Relaxed structures: Ga7P2As4Sb

In Ga7P2As4Sb, every As atom was replaced by N or Bi. Each began in the structure of Ga7P2As4Sb, and the atoms and the lattice relaxed within its symmetry.

Ga7P2As4Sb (R3m), relaxed in r2SCAN:
{"group": "R3m", "cell": {"a": 4.011, "c": 68.84}, "sites": [["As", "3a", 0, 0, 0.1053], ["As", "3a", 0, 0, 0.5336], ["As", "3a", 0, 0, 0.8195], ["As", "3a", 0, 0, 0.9678], ["Ga", "3a", 0, 0, 0.0035], ["Ga", "3a", 0, 0, 0.1409], ["Ga", "3a", 0, 0, 0.2892], ["Ga", "3a", 0, 0, 0.4268], ["Ga", "3a", 0, 0, 0.569], ["Ga", "3a", 0, 0, 0.7151], ["Ga", "3a", 0, 0, 0.8551], ["P", "3a", 0, 0, 0.3924], ["P", "3a", 0, 0, 0.6807], ["Sb", "3a", 0, 0, 0.2509]]}

Ga7P2As4Sb (R3m), relaxed in PBEsol:
{"group": "R3m", "cell": {"a": 4.004, "c": 68.712}, "sites": [["As", "3a", 0, 0, 0.032], ["As", "3a", 0, 0, 0.1807], ["As", "3a", 0, 0, 0.4665], ["As", "3a", 0, 0, 0.8948], ["Ga", "3a", 0, 0, 0.145], ["Ga", "3a", 0, 0, 0.2848], ["Ga", "3a", 0, 0, 0.4311], ["Ga", "3a", 0, 0, 0.5734], ["Ga", "3a", 0, 0, 0.7105], ["Ga", "3a", 0, 0, 0.8592], ["Ga", "3a", 0, 0, 0.9962], ["P", "3a", 0, 0, 0.3192], ["P", "3a", 0, 0, 0.6077], ["Sb", "3a", 0, 0, 0.7489]]}

Ga7P2N4Sb (R3m), relaxed in PBEsol:
{"group": "R3m", "cell": {"a": 3.342, "c": 68.134}, "sites": [["Ga", "3a", 0, 0, 0.0015], ["Ga", "3a", 0, 0, 0.1404], ["Ga", "3a", 0, 0, 0.2969], ["Ga", "3a", 0, 0, 0.4363], ["Ga", "3a", 0, 0, 0.5488], ["Ga", "3a", 0, 0, 0.7186], ["Ga", "3a", 0, 0, 0.8443], ["N", "3a", 0, 0, 0.1113], ["N", "3a", 0, 0, 0.5189], ["N", "3a", 0, 0, 0.8152], ["N", "3a", 0, 0, 0.9736], ["P", "3a", 0, 0, 0.4016], ["P", "3a", 0, 0, 0.6849], ["Sb", "3a", 0, 0, 0.2577]]}

Ga7P2Bi4Sb (R3m), relaxed in PBEsol:
{"group": "R3m", "cell": {"a": 4.27, "c": 73.784}, "sites": [["Bi", "3a", 0, 0, 0.1018], ["Bi", "3a", 0, 0, 0.537], ["Bi", "3a", 0, 0, 0.8194], ["Bi", "3a", 0, 0, 0.9694], ["Ga", "3a", 0, 0, 0.0066], ["Ga", "3a", 0, 0, 0.1385], ["Ga", "3a", 0, 0, 0.2889], ["Ga", "3a", 0, 0, 0.4208], ["Ga", "3a", 0, 0, 0.5741], ["Ga", "3a", 0, 0, 0.7136], ["Ga", "3a", 0, 0, 0.8563], ["P", "3a", 0, 0, 0.389], ["P", "3a", 0, 0, 0.6815], ["Sb", "3a", 0, 0, 0.2531]]}
